Relaxed structures: Cr3Pd2

In Cr3Pd2, a fraction x of the Cr atoms was replaced by Fe. Every composition used one cell of 10 atoms with 6 of these sites, and the atoms and the lattice relaxed.

Cr3Pd2 (Fmmm), relaxed in PBEsol (our DFT code):
{"group": "Fmmm", "cell": {"a": 3.903, "b": 3.905, "c": 16.575}, "sites": [["Cr", "4a", 0, 0, 0], ["Cr", "8i", 0, 0, 0.4166], ["Pd", "8i", 0, 0, 0.1887]]}

Cr3Pd2 (Fmmm), relaxed in r2SCAN (our DFT code):
{"group": "Fmmm", "cell": {"a": 3.938, "b": 3.939, "c": 16.578}, "sites": [["Cr", "4a", 0, 0, 0], ["Cr", "8i", 0, 0, 0.4165], ["Pd", "8i", 0, 0, 0.188]]}

Cr3Pd2 (Fmmm), relaxed in rMS-RPBEl (VASP):
{"group": "Fmmm", "cell": {"a": 3.933, "b": 3.937, "c": 16.484}, "sites": [["Cr", "4a", 0, 0, 0], ["Cr", "8i", 0, 0, 0.4165], ["Pd", "8i", 0, 0, 0.188]]}

Cr3Pd2 (Fmmm), relaxed in HSE06 (our DFT code):
{"group": "Fmmm", "cell": {"a": 3.911, "b": 3.924, "c": 16.533}, "sites": [["Cr", "4b", 0, 0, 0.5], ["Cr", "8i", 0, 0, 0.0831], ["Pd", "8i", 0, 0, 0.3126]]}

CrFe2Pd2 (Fmmm), spin-polarized, relaxed in PBEsol (our DFT code) (doubtful):
{"group": "Fmmm", "cell": {"a": 3.716, "b": 3.718, "c": 18.093}, "sites": [["Cr", "4a", 0, 0, 0], ["Fe", "8i", 0, 0, 0.4101], ["Pd", "8i", 0, 0, 0.1921]]}

CrFe2Pd2 (Fmmm), spin-polarized, relaxed in r2SCAN (our DFT code) (doubtful):
{"group": "Fmmm", "cell": {"a": 3.832, "b": 3.833, "c": 18.656}, "sites": [["Cr", "4a", 0, 0, 0], ["Fe", "8i", 0, 0, 0.4032], ["Pd", "8i", 0, 0, 0.1941]]}

CrFe2Pd2 (Fmmm), spin-polarized, relaxed in rMS-RPBEl (VASP) (doubtful):
{"group": "Fmmm", "cell": {"a": 3.812, "b": 3.814, "c": 18.471}, "sites": [["Cr", "4a", 0, 0, 0], ["Fe", "8i", 0, 0, 0.405], ["Pd", "8i", 0, 0, 0.1938]]}

CrFe5Pd4 (Cmmm), spin-polarized, relaxed in r2SCAN (our DFT code) (doubtful):
{"group": "Cmmm", "cell": {"a": 3.986, "b": 17.006, "c": 3.973}, "sites": [["Cr", "2c", 0, 0.5, 0.5], ["Fe", "2a", 0, 0, 0], ["Fe", "4i", 0, 0.4076, 0], ["Fe", "4j", 0, 0.0926, 0.5], ["Pd", "4i", 0, 0.1902, 0], ["Pd", "4j", 0, 0.3095, 0.5]]}

Fe3Pd2 (started in I4/mmm), spin-polarized, relaxed in r2SCAN (our DFT code):
{"group": "Fmmm", "cell": {"a": 4.075, "b": 4.077, "c": 15.992}, "sites": [["Fe", "4a", 0, 0, 0], ["Fe", "8i", 0, 0, 0.4101], ["Pd", "8i", 0, 0, 0.1878]]}

Fe3Pd2 (started in I4/mmm), spin-polarized, relaxed in rMS-RPBEl (VASP):
{"group": "Fmmm", "cell": {"a": 4.102, "b": 4.105, "c": 15.673}, "sites": [["Fe", "4a", 0, 0, 0], ["Fe", "8i", 0, 0, 0.4105], ["Pd", "8i", 0, 0, 0.1876]]}
